Relaxed structures: WMoS2Te2

One point defect at a time was put into WMoS2Te2: Mo vacancy (next to 3 S and 3 Te); W-on-Mo antisite (next to 3 S and 3 Te); Mo-on-W antisite (next to 6 Te). The perfect cell has 36 atoms. Its lattice was held, and the atoms relaxed.

WMoS2Te2 (P3m1), relaxed in rev-vdW-DF2 (VASP):
{"group": "P3m1", "cell": {"a": 3.346, "c": 26.407}, "sites": [["Mo", "1b", "1/3", "2/3", 0.6249], ["Mo", "1c", "2/3", "1/3", 0.3742], ["S", "1b", "1/3", "2/3", 0.3182], ["S", "1b", "1/3", "2/3", 0.9318], ["S", "1c", "2/3", "1/3", 0.5677], ["S", "1c", "2/3", "1/3", 0.682], ["Te", "1b", "1/3", "2/3", 0.4467], ["Te", "1b", "1/3", "2/3", 0.8026], ["Te", "1c", "2/3", "1/3", 0.0532], ["Te", "1c", "2/3", "1/3", 0.1979], ["W", "1b", "1/3", "2/3", 0.1255], ["W", "1c", "2/3", "1/3", 0.8754]]}

A neutral Mo vacancy (next to 3 S and 3 Te) in WMoS2Te2 (P3m1), 36-atom cell, relaxed in rev-vdW-DF2 (VASP):
{"group": "P31m", "cell": {"a": 5.795, "c": 26.407}, "sites": [["Mo", "2b", "1/3", "2/3", 0.6351], ["Mo", "3c", 0, 0.3335, 0.3743], ["S", "1a", 0, 0, 0.3172], ["S", "1a", 0, 0, 0.4317], ["S", "2b", "1/3", "2/3", 0.3171], ["S", "2b", "1/3", "2/3", 0.4315], ["S", "3c", 0, "1/3", 0.0666], ["S", "3c", 0, 0.3399, 0.6843], ["Te", "1a", 0, 0, 0.8006], ["Te", "1a", 0, 0, 0.9448], ["Te", "2b", "1/3", "2/3", 0.8003], ["Te", "2b", "1/3", "2/3", 0.9452], ["Te", "3c", 0, 0.3333, 0.1958], ["Te", "3c", 0, 0.3347, 0.5571], ["W", "1a", 0, 0, 0.123], ["W", "2b", "1/3", "2/3", 0.123], ["W", "3c", 0, 0.3346, 0.8727]]}

A neutral W-on-Mo antisite (next to 3 S and 3 Te) in WMoS2Te2 (P3m1), 36-atom cell, relaxed in rev-vdW-DF2 (VASP):
{"group": "P31m", "cell": {"a": 5.795, "c": 26.407}, "sites": [["Mo", "2b", "1/3", "2/3", 0.6255], ["Mo", "3c", 0, 0.3333, 0.3752], ["S", "1a", 0, 0, 0.3181], ["S", "1a", 0, 0, 0.4322], ["S", "2b", "1/3", "2/3", 0.3181], ["S", "2b", "1/3", "2/3", 0.4322], ["S", "3c", 0, 0.3322, 0.6818], ["S", "3c", 0, 0.3333, 0.0681], ["Te", "1a", 0, 0, 0.8023], ["Te", "1a", 0, 0, 0.947], ["Te", "2b", "1/3", "2/3", 0.8023], ["Te", "2b", "1/3", "2/3", 0.947], ["Te", "3c", 0, 0.3333, 0.1972], ["Te", "3c", 0, 0.3337, 0.5531], ["W", "1a", 0, 0, 0.1245], ["W", "1a", 0, 0, 0.6263], ["W", "2b", "1/3", "2/3", 0.1245], ["W", "3c", 0, 0.3333, 0.8747]]}

A neutral Mo-on-W antisite (next to 6 Te) in WMoS2Te2 (P3m1), 36-atom cell, relaxed in rev-vdW-DF2 (VASP):
{"group": "P31m", "cell": {"a": 5.795, "c": 26.407}, "sites": [["Mo", "1a", 0, 0, 0.3752], ["Mo", "1a", 0, 0, 0.8745], ["Mo", "2b", "1/3", "2/3", 0.3752], ["Mo", "3c", 0, 0.6666, 0.6258], ["S", "1a", 0, 0, 0.0681], ["S", "1a", 0, 0, 0.6819], ["S", "2b", "1/3", "2/3", 0.0681], ["S", "2b", "1/3", "2/3", 0.6819], ["S", "3c", 0, 0.6667, 0.3181], ["S", "3c", 0, 0.6667, 0.4323], ["Te", "1a", 0, 0, 0.1972], ["Te", "1a", 0, 0, 0.5533], ["Te", "2b", "1/3", "2/3", 0.1972], ["Te", "2b", "1/3", "2/3", 0.5533], ["Te", "3c", 0, 0.6679, 0.9467], ["Te", "3c", 0, 0.6679, 0.8023], ["W", "2b", "1/3", "2/3", 0.8745], ["W", "3c", 0, 0.6666, 0.1245]]}
